Magnetic moments of SrMnNi2Au2 (Pnma)

The starting structure is that of SrAu3Al2 (Pnma), with the Au on one of its sites replaced by Mn, and Al replaced by Ni.

VASP relaxed the atoms and the lattice in PBE, with PBE PAW potentials (Mn_pv, Ni_pv, Sr_sv, Au), a 520 eV cutoff, Gaussian smearing of 0.1 eV and 2×5×4 k-points along the computed cell's own vectors. The spins are collinear and spin–orbit coupling is left out, so no moment has an orbital part. An atom's moment is the part within a sphere round it, so the atoms' moments needn't add up to the cell's. In a test, such moments on V to Ni lay typically 0.2 to 0.4 μB from measured ordered moments. In a test, a search of spin orders like the one below ended with antiparallel spins for three in four known antiferromagnets, and with parallel ones for seven in eight ferromagnets.

Computing times, on virtual CPUs of a shared Intel Xeon server
Method | k-points | Work | Runs | Total CPU time
PBE (VASP) | 2×5×4 | 1 cell of 24 atoms, relaxed | 5 | 9.7 h
A total includes any relaxation, mostly from another method's geometry, and further runs for band edges, spin states, other properties or references, whose cells and meshes can differ.

The PBE formation energy is against the pure elements, each relaxed by the same method, and has no fitted corrections. In a test on known compounds, such values lay typically 0.05 eV per atom from measured enthalpies, and over 0.18 in one case of ten. It doesn't show whether the crystal is stable against other compounds.

Property | Method and value
Net spin moment of the 24-atom cell | PBE gives 18.32 μB
Formation energy | PBE gives −0.172 eV/atom
Volume | PBE gives 19.07 Å³ per atom

In PBE the state given has parallel spins, and no gap or one of under 0.1 eV. Its spins started with sizes of 4 μB on Mn and 1.5 μB on Ni. The crystal was first relaxed from a start with parallel spins, and two other patterns of signs were then tried at that geometry. The first state is the one given. The nearest other had antiparallel spins that cancel, and lay 12 meV per atom of Mn or Ni above it. An order that wasn't tried may lie lower. The relaxation kept the symmetry of the atoms and their starting spins. Any distortions of under 0.02 Å were then averaged out.

The crystal is orthorhombic, Pnma (No. 62), with a = 12.294 Å, b = 5.210 Å, c = 7.147 Å. These and the sites are of the conventional cell, and the computed one has 24 atoms.

Element | Site | Position | Spin moment in PBE (μB)
Mn | 4c | 0.0144, 1/4, 0.0693 | 3.54
Ni | 8d | 0.1421, 0.0036, 0.8726 | 0.45
Sr | 4c | 0.0902, 3/4, 0.3493 | −0.01
Au | 4c | 0.2180, 1/4, 0.1704 | 0.03
Au | 4c | 0.1938, 1/4, 0.5642 | 0.02